Relaxed structures: Hf2NbCr2N5

In Hf2NbCr2N5, one N atom in 20 (next to 3 Hf and 3 Nb) was replaced by B, C or O. All runs used one cell of 40 atoms, in which the atoms and the lattice relaxed.

Hf2NbCr2N5 (R3m), spin-polarized, relaxed in r2SCAN:
{"group": "R3m", "cell": {"a": 3.099, "c": 37.665}, "sites": [["Cr", "3a", 0, 0, 0.0016], ["Cr", "3a", 0, 0, 0.3974], ["Hf", "3a", 0, 0, 0.2014], ["Hf", "3a", 0, 0, 0.7962], ["N", "3a", 0, 0, 0.095], ["N", "3a", 0, 0, 0.3054], ["N", "3a", 0, 0, 0.4984], ["N", "3a", 0, 0, 0.7001], ["N", "3a", 0, 0, 0.9017], ["Nb", "3a", 0, 0, 0.6028]]}

Hf2NbCr2N5 (R3m), spin-polarized, relaxed in PBEsol:
{"group": "R3m", "cell": {"a": 3.089, "c": 36.525}, "sites": [["Cr", "3a", 0, 0, 0.0012], ["Cr", "3a", 0, 0, 0.3976], ["Hf", "3a", 0, 0, 0.2014], ["Hf", "3a", 0, 0, 0.794], ["N", "3a", 0, 0, 0.0926], ["N", "3a", 0, 0, 0.3071], ["N", "3a", 0, 0, 0.4978], ["N", "3a", 0, 0, 0.6994], ["N", "3a", 0, 0, 0.9036], ["Nb", "3a", 0, 0, 0.6054]]}

B substituting for N (next to 3 Hf and 3 Nb) in Hf2NbCr2N5 (R3m), 1 in 20, spin-polarized, relaxed in r2SCAN:
{"group": "R3m", "cell": {"a": 6.234, "c": 37.55}, "sites": [["B", "3a", 0, 0, 0.9025], ["Cr", "3a", 0, 0, 0.0018], ["Cr", "3a", 0, 0, 0.3973], ["Cr", "9b", 0.0005, 0.5002, 0.0013], ["Cr", "9b", 0.001, 0.5005, 0.3974], ["Hf", "3a", 0, 0, 0.2019], ["Hf", "3a", 0, 0, 0.796], ["Hf", "9b", 0.0006, 0.5003, 0.7955], ["Hf", "9b", 0.1673, 0.3346, 0.5348], ["N", "3a", 0, 0, 0.0949], ["N", "3a", 0, 0, 0.3059], ["N", "3a", 0, 0, 0.4969], ["N", "3a", 0, 0, 0.7006], ["N", "9b", 0, 0.5, 0.095], ["N", "9b", 0.0004, 0.5002, 0.7002], ["N", "9b", 0.0012, 0.5006, 0.3057], ["N", "9b", 0.0029, 0.5015, 0.9025], ["N", "9b", 0.1688, 0.3375, 0.831], ["Nb", "3a", 0, 0, 0.6028], ["Nb", "9b", 0.0118, 0.5059, 0.6031]]}

B substituting for N (next to 3 Hf and 3 Nb) in Hf2NbCr2N5 (R3m), 1 in 20, spin-polarized, relaxed in PBEsol:
{"group": "R3m", "cell": {"a": 6.2, "c": 36.614}, "sites": [["B", "3a", 0, 0, 0.9042], ["Cr", "3a", 0, 0, 0.0013], ["Cr", "3a", 0, 0, 0.3975], ["Cr", "9b", 0.0002, 0.5001, 0.0011], ["Cr", "9b", 0.0008, 0.5004, 0.3975], ["Hf", "3a", 0, 0, 0.2015], ["Hf", "3a", 0, 0, 0.7942], ["Hf", "9b", 0.0006, 0.5003, 0.7937], ["Hf", "9b", 0.0015, 0.5008, 0.2011], ["N", "3a", 0, 0, 0.0927], ["N", "3a", 0, 0, 0.3082], ["N", "3a", 0, 0, 0.4965], ["N", "3a", 0, 0, 0.7001], ["N", "9b", 0.0007, 0.5004, 0.6995], ["N", "9b", 0.001, 0.5005, 0.3072], ["N", "9b", 0.0012, 0.5006, 0.9037], ["N", "9b", 0.1667, 0.3334, 0.4261], ["N", "9b", 0.1678, 0.3356, 0.8307], ["Nb", "3a", 0, 0, 0.6052], ["Nb", "9b", 0.0023, 0.5011, 0.6056]]}

C substituting for N (next to 3 Hf and 3 Nb) in Hf2NbCr2N5 (R3m), 1 in 20, spin-polarized, relaxed in r2SCAN:
{"group": "R3m", "cell": {"a": 6.215, "c": 37.606}, "sites": [["C", "3a", 0, 0, 0.0992], ["Cr", "3a", 0, 0, 0.6027], ["Cr", "3a", 0, 0, 0.9977], ["Cr", "9b", 0.1671, 0.3343, 0.332], ["Cr", "9b", 0.1672, 0.3344, 0.9359], ["Hf", "3a", 0, 0, 0.2038], ["Hf", "3a", 0, 0, 0.7986], ["Hf", "9b", 0.0028, 0.5014, 0.7985], ["Hf", "9b", 0.1669, 0.3338, 0.5377], ["N", "3a", 0, 0, 0.2996], ["N", "3a", 0, 0, 0.502], ["N", "3a", 0, 0, 0.6953], ["N", "3a", 0, 0, 0.9051], ["N", "9b", 0.0001, 0.5001, 0.2999], ["N", "9b", 0.0023, 0.5011, 0.502], ["N", "9b", 0.1667, 0.3334, 0.2384], ["N", "9b", 0.1667, 0.3335, 0.0274], ["N", "9b", 0.1685, 0.3371, 0.4309], ["Nb", "3a", 0, 0, 0.397], ["Nb", "9b", 0.1768, 0.3536, 0.7303]]}

C substituting for N (next to 3 Hf and 3 Nb) in Hf2NbCr2N5 (R3m), 1 in 20, spin-polarized, relaxed in PBEsol:
{"group": "R3m", "cell": {"a": 6.19, "c": 36.556}, "sites": [["C", "3a", 0, 0, 0.0969], ["Cr", "3a", 0, 0, 0.6019], ["Cr", "3a", 0, 0, 0.9985], ["Cr", "9b", 0.1669, 0.3338, 0.9357], ["Cr", "9b", 0.1672, 0.3345, 0.3319], ["Hf", "3a", 0, 0, 0.2058], ["Hf", "3a", 0, 0, 0.7985], ["Hf", "9b", 0.0018, 0.5009, 0.7985], ["Hf", "9b", 0.1668, 0.3336, 0.5395], ["N", "3a", 0, 0, 0.3002], ["N", "3a", 0, 0, 0.5027], ["N", "3a", 0, 0, 0.6936], ["N", "3a", 0, 0, 0.9074], ["N", "9b", 0.0005, 0.5003, 0.3006], ["N", "9b", 0.0005, 0.5003, 0.9074], ["N", "9b", 0.0016, 0.5008, 0.5025], ["N", "9b", 0.1673, 0.3346, 0.0261], ["N", "9b", 0.1673, 0.3347, 0.4295], ["Nb", "3a", 0, 0, 0.3948], ["Nb", "9b", 0.1722, 0.3443, 0.7283]]}

O substituting for N (next to 3 Hf and 3 Nb) in Hf2NbCr2N5 (R3m), 1 in 20, spin-polarized, relaxed in r2SCAN:
{"group": "R3m", "cell": {"a": 6.192, "c": 37.924}, "sites": [["Cr", "3a", 0, 0, 0.0006], ["Cr", "3a", 0, 0, 0.3972], ["Cr", "9b", 0.1673, 0.3347, 0.7308], ["Cr", "9b", 0.1687, 0.3375, 0.3357], ["Hf", "3a", 0, 0, 0.2005], ["Hf", "3a", 0, 0, 0.7961], ["Hf", "9b", 0.0072, 0.5036, 0.1996], ["Hf", "9b", 0.1675, 0.335, 0.1296], ["N", "3a", 0, 0, 0.0952], ["N", "3a", 0, 0, 0.3093], ["N", "3a", 0, 0, 0.4979], ["N", "3a", 0, 0, 0.7002], ["N", "9b", 0.0003, 0.5001, 0.4982], ["N", "9b", 0.0019, 0.5009, 0.7006], ["N", "9b", 0.1667, 0.3334, 0.2341], ["N", "9b", 0.1668, 0.3336, 0.4284], ["N", "9b", 0.1683, 0.3366, 0.6379], ["Nb", "3a", 0, 0, 0.6029], ["Nb", "9b", 0.1853, 0.3706, 0.9378], ["O", "3a", 0, 0, 0.9024]]}

O substituting for N (next to 3 Hf and 3 Nb) in Hf2NbCr2N5 (R3m), 1 in 20, spin-polarized, relaxed in PBEsol:
{"group": "R3m", "cell": {"a": 6.178, "c": 36.651}, "sites": [["Cr", "3a", 0, 0, 0.6023], ["Cr", "3a", 0, 0, 0.9987], ["Cr", "9b", 0.0011, 0.5005, 0.6022], ["Cr", "9b", 0.006, 0.503, 0.9977], ["Hf", "3a", 0, 0, 0.2063], ["Hf", "3a", 0, 0, 0.7989], ["Hf", "9b", 0.0001, 0.5, 0.2058], ["Hf", "9b", 0.1701, 0.3402, 0.1329], ["N", "3a", 0, 0, 0.301], ["N", "3a", 0, 0, 0.5026], ["N", "3a", 0, 0, 0.6901], ["N", "3a", 0, 0, 0.9075], ["N", "9b", 0.0013, 0.5006, 0.0971], ["N", "9b", 0.0058, 0.5029, 0.6945], ["N", "9b", 0.1669, 0.3338, 0.2408], ["N", "9b", 0.1673, 0.3345, 0.6339], ["N", "9b", 0.1674, 0.3349, 0.8356], ["Nb", "3a", 0, 0, 0.3945], ["Nb", "9b", 0.0288, 0.5144, 0.3938], ["O", "3a", 0, 0, 0.0954]]}
